Relaxed structures: Ga2SbAs

The amount of Ge in strained Ga2SbAs was varied, by putting it in place of one Sb atom in cells of 32 and 16 atoms. In each cell the atoms and the lattice normal to the strained plane relaxed.

Ga2SbAs (Pmm2), under -0.8% of biaxial strain in the (100) plane ({110} on the underlying cubic axes), relaxed in PBEsol (GPAW):
{"group": "Pmm2", "cell": {"a": 4.144, "b": 4.2, "c": 5.854}, "sites": [["As", "1d", 0.5, 0.5, 0.501], ["Ga", "1b", 0, 0.5, 0.2655], ["Ga", "1c", 0.5, 0, 0.7323], ["Sb", "1a", 0, 0, 0.0012]]}

Ga2SbAs (Pmm2), under -0.8% of biaxial strain in the (100) plane ({110} on the underlying cubic axes), relaxed in r2SCAN (GPAW):
{"group": "Pmm2", "cell": {"a": 4.144, "b": 4.196, "c": 5.854}, "sites": [["As", "1d", 0.5, 0.5, 0.5008], ["Ga", "1b", 0, 0.5, 0.2656], ["Ga", "1c", 0.5, 0, 0.7327], ["Sb", "1a", 0, 0, 0.0009]]}

Ge substituting for Sb in Ga2SbAs (Pmm2), under -0.8% of biaxial strain in the (100) plane ({110} on the underlying cubic axes), 12.5% Ge, relaxed in PBEsol (GPAW):
{"group": "Fmm2", "cell": {"a": 16.577, "b": 16.649, "c": 11.708}, "sites": [["As", "16e", 0.1238, 0.1246, 0.2479], ["As", "16e", 0.1246, 0.1238, 0.7524], ["Ga", "8c", 0, 0.1169, 0.1247], ["Ga", "8c", 0, 0.1256, 0.6343], ["Ga", "8d", 0.1169, 0, 0.8749], ["Ga", "8d", 0.1256, 0, 0.3654], ["Ga", "16e", 0.1243, 0.2495, 0.3656], ["Ga", "16e", 0.2495, 0.1243, 0.6341], ["Ge", "4a", 0, 0, 0.0001], ["Sb", "4a", 0, 0, 0.5002], ["Sb", "8b", 0.25, 0.25, 0.0002], ["Sb", "8c", 0, 0.2485, 0.0014], ["Sb", "8d", 0.2486, 0, 0.999]]}

Ge substituting for Sb in Ga2SbAs (Pmm2), under -0.8% of biaxial strain in the (100) plane ({110} on the underlying cubic axes), 25% Ge, relaxed in PBEsol (GPAW):
16
Lattice="8.2884 0 0 4.1442 5.854 -4.1317 -4.1442 5.854 4.1317" pbc="T T T"
Ga 4.144 7.344 -2.187
Ga 8.288 7.43 -2.086
As 2.088 8.78 -2.05
As 6.201 8.78 -2.05
Ga 2.091 4.28 0
Ga 6.197 4.28 0
Sb 0 5.853 0
Sb 4.144 5.886 0
Ga 1.952 10.224 0
Ga 6.336 10.224 0
Ge 0 11.704 0
Sb 4.144 11.672 0
As 2.088 8.78 2.05
As 6.201 8.78 2.05
Ga 0 7.43 2.086
Ga 4.144 7.344 2.187

Ge substituting for Sb in Ga2SbAs (Pmm2), under -0.8% of biaxial strain in the (100) plane ({110} on the underlying cubic axes), 25% Ge, relaxed in r2SCAN (GPAW):
16
Lattice="8.2884 0 0 4.1442 5.854 -4.1336 -4.1442 5.854 4.1336" pbc="T T T"
Ga 4.144 7.342 -2.188
Ga 8.288 7.43 -2.085
As 2.085 8.78 -2.053
As 6.203 8.78 -2.053
Ga 2.09 4.279 0
Ga 6.199 4.279 0
Sb 0 5.853 0
Sb 4.144 5.881 0
Ga 1.952 10.223 0
Ga 6.336 10.223 0
Ge 0 11.705 0
Sb 4.144 11.678 0
Ga 0 7.43 2.085
As 2.085 8.78 2.053
As 6.203 8.78 2.053
Ga 4.144 7.342 2.188
